Crystal record: GaAl2As3 (Cmcm)

This crystal was modelled from GaAl2N3 (Cmcm; itself made from AlN by substitution) by replacing N by As.

Method
We optimised the atoms and lattice with plane-wave PBE in VASP, keeping the symmetry. We then ran SCAN (GPAW) on the result. For comparison we relaxed it with the machine-learned potential PET-OMat-S.

Computing times, on virtual CPUs of a shared server
Method | k-points | One run
PBE (VASP) | 8×6×8 | not given
SCAN (GPAW) | 8×6×8 | 33 min on 8 CPUs
PET-OMat-S | n/a | under 1 s on 1 CPU
One run is the wall time to compute the 12-atom cell from scratch, at fixed geometry with those k-points, plus any analysis of its bands, orbitals and charges, which differs between methods.

A machine-learned potential finds that this structure, once disturbed, distorts and gains at least 194 meV per atom. The density of states is a broadened average over interpolated bands, and can be 20% or more from the value at the Fermi level itself.

Properties
Method | Formation energy (eV/atom) | Volume per atom (Å³) | Density of states within 0.4 eV of E_F (states/eV per atom)
PBE | −0.135 | 22.93 | 0.36
PET-OMat-S | −0.138 | 22.74 | n/a
SCAN | n/a | n/a | 0.30

It has no band gap in PBE, and the states at the Fermi level are mainly As p.

Stability
At 0 K, PET-OMat-S finds it unstable, with imaginary vibration at the zone centre (down to 184i cm⁻¹).

Structure
{"space_group": "Cmcm (No. 63)", "abc_angstrom": [4.298, 22.176, 5.774], "angles": [90, 90, 90], "sites": [["As", "4c", 0, 0.1109, 0.25], ["As", "4c", 0, 0.223, 0.75], ["As", "4c", 0, 0.4444, 0.25], ["Al", "4c", 0, 0.222, 0.25], ["Al", "4c", 0, 0.5562, 0.25], ["Ga", "4c", 0, 0.1113, 0.75]]}